Crystal record: LiMgAgSn (F-43m)

This crystal was modelled from LiMgAuSn (F-43m) by replacing Au by Ag.

How was it computed?
PBEsol: plane-wave DFT (VASP), gave the structure
PET-MAD-S 1.6: machine-learned potential, relaxed for itself
r2SCAN: meta-GGA DFT (GPAW), relaxed for itself

Computing times, on virtual CPUs of a shared Intel Xeon server
Method | k-points | One run
PBEsol (VASP) | 9×9×9 | not given
r2SCAN (GPAW) | 9×9×9 | 96 s on 2 CPUs
PET-MAD-S 1.6 | n/a | under 1 s on 1 CPU
One run is the wall time to compute the 4-atom cell from scratch, at fixed geometry with those k-points, plus any analysis of its bands, orbitals and charges, which differs between methods.

A machine-learned potential finds that this structure, once disturbed, distorts and gains at least 37 meV per atom. The Fermi velocity is from interpolated bands, which at times puts it 10 to 20% too low. The density of states is a broadened average over interpolated bands, and can be 20% or more from the value at the Fermi level itself.

Where are the atoms?
Cubic, F-43m (No. 216), with a = 6.641 Å
Li 4c (1/4, 1/4, 1/4)
Mg 4b (0, 0, 1/2)
Sn 4a (0, 0, 0)
Ag 4d (1/4, 1/4, 3/4)

What is known of its stability?
At 0 K, PBEsol finds no imaginary vibration at the zone centre.

What does the calculation predict?
Property | Method and value
Formation energy (eV/atom) | PBEsol gives −0.300, PET-MAD-S 1.6 gives −0.266
Volume per atom (Å³) | PBEsol gives 18.30, PET-MAD-S 1.6 gives 18.60, r2SCAN gives 18.70
Bulk modulus (GPa) | PBEsol gives 59, PET-MAD-S 1.6 gives 56
Density of states at E_F (states/eV per atom) | PBEsol gives 0.19, r2SCAN gives 0.17
Shear modulus (GPa) | PBEsol gives 20, PET-MAD-S 1.6 gives 18
Highest phonon at Γ (cm⁻¹) | PBEsol gives 305, PET-MAD-S 1.6 gives 317, r2SCAN gives 304
Mean Fermi velocity (10⁵ m/s) | PBEsol gives 8.9, r2SCAN gives 8.9

It has no band gap in PBEsol.